Relaxed structures: In5P2Sb3

In In5P2Sb3, a fraction x of the In atoms was replaced by Al. Every composition used one cell of 10 atoms with 5 of these sites, and the atoms and the lattice relaxed.

AlIn4P2Sb3 (Cm), relaxed in PBEsol (VASP):
{"group": "Cm", "cell": {"a": 22.759, "b": 4.354, "c": 6.168, "beta": 105.64}, "sites": [["Al", "2a", 0.3998, 0.5, 0.8711], ["In", "2a", 0.0985, 0, 0.073], ["In", "2a", 0.1913, 0.5, 0.7089], ["In", "2a", 0.3136, 0, 0.331], ["In", "2a", 0.4973, 0, 0.5196], ["P", "2a", 0.0952, 0.5, 0.8437], ["P", "2a", 0.4042, 0, 0.6828], ["Sb", "2a", 0.2014, 0, 0.4423], ["Sb", "2a", 0.3043, 0.5, 0.042], ["Sb", "2a", 0.4945, 0.5, 0.2356]]}

Al3In2P2Sb3 (Imm2), relaxed in PBEsol (VASP):
{"group": "Imm2", "cell": {"a": 4.287, "b": 21.128, "c": 6.03}, "sites": [["Al", "2a", 0, 0, 0.9805], ["Al", "4d", 0, 0.1889, 0.983], ["In", "4d", 0, 0.3969, 0.0291], ["P", "4d", 0, 0.0952, 0.7675], ["Sb", "2b", 0, 0.5, 0.738], ["Sb", "4d", 0, 0.2941, 0.7362]]}

Al4InP2Sb3 (Imm2), relaxed in PBEsol (VASP):
{"group": "Imm2", "cell": {"a": 4.199, "b": 21.09, "c": 5.956}, "sites": [["Al", "4d", 0, 0.1037, 0.9688], ["Al", "4d", 0, 0.3087, 0.022], ["In", "2b", 0, 0.5, 0.0196], ["P", "4d", 0, 0.3987, 0.2603], ["Sb", "2a", 0, 0, 0.2192], ["Sb", "4d", 0, 0.2003, 0.2546]]}

Al5P2Sb3 (Imm2), relaxed in PBEsol (VASP):
{"group": "Imm2", "cell": {"a": 4.159, "b": 20.768, "c": 5.876}, "sites": [["Al", "2b", 0, 0.5, 0.0239], ["Al", "4d", 0, 0.1003, 0.9688], ["Al", "4d", 0, 0.3116, 0.0191], ["P", "4d", 0, 0.4048, 0.2534], ["Sb", "2a", 0, 0, 0.2487], ["Sb", "4d", 0, 0.2005, 0.2475]]}
